Relaxed structures: BeHgZn3Te5

Films of BeHgZn3Te5 with (100) faces were cut to different thicknesses. Each has the bulk's composition, and bare surfaces. Indices refer to the conventional cell of the ordered crystal (Imm2). The in-plane lattice was held at the bulk's, and all atoms relaxed.

The (100) surface of BeHgZn3Te5 (Imm2), 4.3 Å film, relaxed in r2SCAN (VASP):
20
Lattice="30.89 0 0 0 4.3055 0 0 0 15.1366" pbc="T T F"
Te 7.396 0 6.006
Te 26.072 0 6.012
Te 20.057 0 6.22
Te 13.641 0 6.482
Te 1.216 0 6.803
Zn 18.864 2.153 7.039
Zn 6.376 2.153 7.058
Hg 24.831 2.153 7.244
Be 0.234 2.153 7.486
Zn 12.596 2.153 7.483
Be 15.679 0 7.65
Zn 28.041 0 7.654
Hg 9.386 0 7.892
Zn 3.419 0 8.098
Zn 21.821 0 8.079
Te 16.661 2.153 8.333
Te 29.086 2.153 8.654
Te 4.612 2.153 8.917
Te 10.627 2.153 9.124
Te 22.841 2.153 9.131

The (100) surface of BeHgZn3Te5 (Imm2), 4.3 Å film, relaxed in PBEsol (Quantum ESPRESSO):
20
Lattice="30.6491 0 0 0 4.2718 0 0 0 15.1366" pbc="T T F"
Te 25.961 0 6.043
Te 7.351 0 6.055
Te 19.786 0 6.274
Te 13.617 0 6.402
Te 1.143 0 6.618
Zn 6.306 2.136 7.094
Zn 18.625 2.136 7.157
Hg 24.696 2.136 7.251
Be 0.21 2.136 7.392
Zn 12.563 2.136 7.414
Be 15.535 0 7.745
Zn 27.887 0 7.723
Hg 9.371 0 7.886
Zn 3.301 0 7.98
Zn 21.63 0 8.042
Te 16.468 2.136 8.519
Te 28.941 2.136 8.734
Te 4.462 2.136 8.863
Te 10.637 2.136 9.094
Te 22.676 2.136 9.082

The (100) surface of BeHgZn3Te5 (Imm2), 6.4 Å film, relaxed in r2SCAN (VASP):
30
Lattice="30.89 0 0 0 4.3055 0 0 0 17.2733" pbc="T T F"
Te 7.448 0 6.145
Te 19.932 0 6.324
Te 26.639 0 6.287
Te 1.34 0 6.359
Te 14.068 0 6.478
Zn 6.23 2.153 6.89
Be 0.323 2.153 6.993
Zn 12.749 2.153 7.034
Zn 18.659 2.153 6.975
Hg 25.06 2.153 6.955
Zn 2.713 0 8.637
Hg 8.792 0 8.637
Be 15.269 0 8.637
Zn 21.242 0 8.637
Zn 27.861 0 8.637
Te 4.304 2.153 8.637
Te 10.704 2.153 8.637
Te 16.649 2.153 8.637
Te 22.84 2.153 8.637
Te 29.47 2.153 8.637
Zn 12.749 2.153 10.24
Be 0.323 2.153 10.28
Zn 18.659 2.153 10.298
Hg 25.06 2.153 10.318
Zn 6.23 2.153 10.383
Te 14.068 0 10.796
Te 1.34 0 10.914
Te 19.932 0 10.949
Te 26.639 0 10.986
Te 7.448 0 11.128

The (100) surface of BeHgZn3Te5 (Imm2), 6.4 Å film, relaxed in PBEsol (Quantum ESPRESSO):
30
Lattice="30.6491 0 0 0 4.2718 0 0 0 17.2733" pbc="T T F"
Te 7.401 0 6.156
Te 19.791 0 6.323
Te 26.439 0 6.29
Te 1.332 0 6.357
Te 13.989 0 6.483
Zn 6.167 2.136 6.902
Be 0.324 2.136 7.017
Zn 18.515 2.136 6.997
Hg 24.859 2.136 6.973
Zn 12.667 2.136 7.061
Zn 2.662 0 8.637
Hg 8.72 0 8.637
Be 15.152 0 8.637
Zn 21.056 0 8.637
Zn 27.628 0 8.637
Te 4.245 2.136 8.637
Te 10.613 2.136 8.637
Te 16.504 2.136 8.637
Te 22.649 2.136 8.637
Te 29.228 2.136 8.637
Zn 12.667 2.136 10.212
Be 0.324 2.136 10.256
Zn 18.515 2.136 10.276
Hg 24.859 2.136 10.3
Zn 6.167 2.136 10.371
Te 13.989 0 10.79
Te 1.332 0 10.916
Te 19.791 0 10.951
Te 26.439 0 10.983
Te 7.401 0 11.118

The (100) surface of BeHgZn3Te5 (Imm2), 8.5 Å film, relaxed in r2SCAN (VASP):
40
Lattice="30.89 0 0 0 4.3055 0 0 0 19.4099" pbc="T T F"
Te 7.352 0 6.076
Te 19.941 0 6.148
Te 26.688 0 6.263
Te 14.113 0 6.366
Te 1.282 0 6.509
Zn 18.731 2.153 6.915
Zn 6.231 2.153 6.992
Zn 12.862 2.153 7.053
Hg 25.148 2.153 7.055
Be 0.311 2.153 7.226
Hg 9.022 0 8.31
Be 15.384 0 8.445
Zn 21.357 0 8.353
Zn 27.901 0 8.573
Te 16.731 2.153 8.551
Te 22.889 2.153 8.625
Zn 2.817 0 8.653
Te 10.847 2.153 8.665
Te 4.383 2.153 8.807
Te 29.465 2.153 8.868
Te 14.02 0 10.541
Te 19.828 0 10.603
Te 26.292 0 10.745
Te 7.444 0 10.785
Zn 12.456 2.153 10.837
Zn 18.262 2.153 10.757
Te 1.286 0 10.859
Be 30.829 2.153 10.965
Zn 5.912 2.153 11.057
Hg 24.467 2.153 11.1
Be 15.756 0 12.184
Hg 9.703 0 12.355
Zn 21.676 0 12.418
Zn 28.307 0 12.357
Zn 3.286 0 12.495
Te 16.727 2.153 12.901
Te 29.558 2.153 13.044
Te 11.243 2.153 13.147
Te 4.496 2.153 13.262
Te 22.797 2.153 13.334

The (100) surface of BeHgZn3Te5 (Imm2), 8.5 Å film, relaxed in PBEsol (Quantum ESPRESSO):
40
Lattice="30.6491 0 0 0 4.2718 0 0 0 19.4099" pbc="T T F"
Te 7.329 0 6.099
Te 19.781 0 6.156
Te 26.473 0 6.255
Te 14.032 0 6.401
Te 1.279 0 6.482
Zn 18.571 2.136 6.949
Zn 6.2 2.136 7.025
Zn 12.775 2.136 7.105
Hg 24.94 2.136 7.069
Be 0.323 2.136 7.228
Hg 8.952 0 8.351
Zn 21.163 0 8.367
Be 15.264 0 8.481
Zn 2.78 0 8.63
Zn 27.683 0 8.553
Te 16.586 2.136 8.592
Te 22.695 2.136 8.636
Te 10.764 2.136 8.705
Te 4.338 2.136 8.81
Te 29.238 2.136 8.857
Te 13.913 0 10.553
Te 19.663 0 10.6
Te 26.088 0 10.704
Te 1.262 0 10.818
Te 7.371 0 10.773
Zn 18.104 2.136 10.78
Zn 12.359 2.136 10.856
Be 30.589 2.136 10.929
Zn 5.838 2.136 11.043
Hg 24.277 2.136 11.059
Be 15.647 0 12.181
Hg 9.615 0 12.341
Zn 28.1 0 12.305
Zn 21.524 0 12.385
Zn 3.247 0 12.461
Te 16.603 2.136 12.928
Te 29.357 2.136 13.009
Te 11.149 2.136 13.155
Te 4.456 2.136 13.254
Te 22.653 2.136 13.31
